Orthorhombic PdAgCuSe4 from first principles

PdAgCuSe4 was derived from PdAgCuO4 (Imma) by replacing O by Se.

Structure relaxed by r2SCAN in the program VASP. Also run on that structure: the hybrid HSE06 (VASP). Relaxed separately: PBEsol (GPAW) and the machine-learned potential MACE-MPA-0.

Computing times, on virtual CPUs of a shared Intel Xeon server
Method | k-points | One run
r2SCAN (VASP) | 7×7×7 | not given
PBEsol (GPAW) | 7×7×7 | 6.2 min on 8 CPUs
HSE06 (VASP) | 6×6×6 | not given
MACE-MPA-0 | n/a | under 1 s on 1 CPU
PBEsol+DMFT (w2dynamics) | 6×6×6 | not given
One run is the wall time to compute the 14-atom cell from scratch, at fixed geometry with those k-points, plus any analysis of its bands, orbitals and charges, which differs between methods. HSE06 (VASP) takes its exact exchange from every second k-point along each axis. DMFT's k-points and times are for primitive cells, which can have fewer atoms, and one run covers its bands and all the iterations of its loop.

HSE06 tends to make a metal's bands too wide and its moments too large, so a GGA is often nearer to measurement. The density of states is a broadened average over interpolated bands, and can be 20% or more from the value at the Fermi level itself.

Property | r2SCAN | HSE06 | PBEsol | MACE-MPA-0
Formation energy (eV/atom) | −0.161 | n/a | −0.123 | −0.134
Volume per atom (Å³) | 21.55 | n/a | 20.85 | 21.87
Bulk modulus (GPa) | n/a | n/a | n/a | 66
Density of states within 0.4 eV of E_F (states/eV per atom) | 0.53 | 0.31 | 0.61 | n/a

It has no band gap in r2SCAN. It has none in HSE06 either. Dynamical mean-field theory (PBEsol+DMFT in w2dynamics; U = 9.4 eV and J = 0.98 eV on Cu d; U = 5.2 eV and J = 0.7 eV on Pd d; a static U of 3 eV on Se p) describes the paramagnet at 600 K. Such results depend on U and J, and some true Mott insulators stay metals. The paramagnet is a Fermi liquid. It has a mass enhancement of 1.0 and no large unscreened d moment.

At 0 K, MACE-MPA-0 finds no imaginary vibration at the zone centre.

The crystal is orthorhombic, Imma (No. 74), with a = 7.057 Å, b = 7.450 Å, c = 11.480 Å. Its sites are Se 8h (0, 0.034, 0.2185), 8i (0.240, 1/4, 0.0056); Cu 4c (1/4, 1/4, 1/4); Pd 4a (0, 0, 0); Ag 4e (0, 1/4, 0.6555).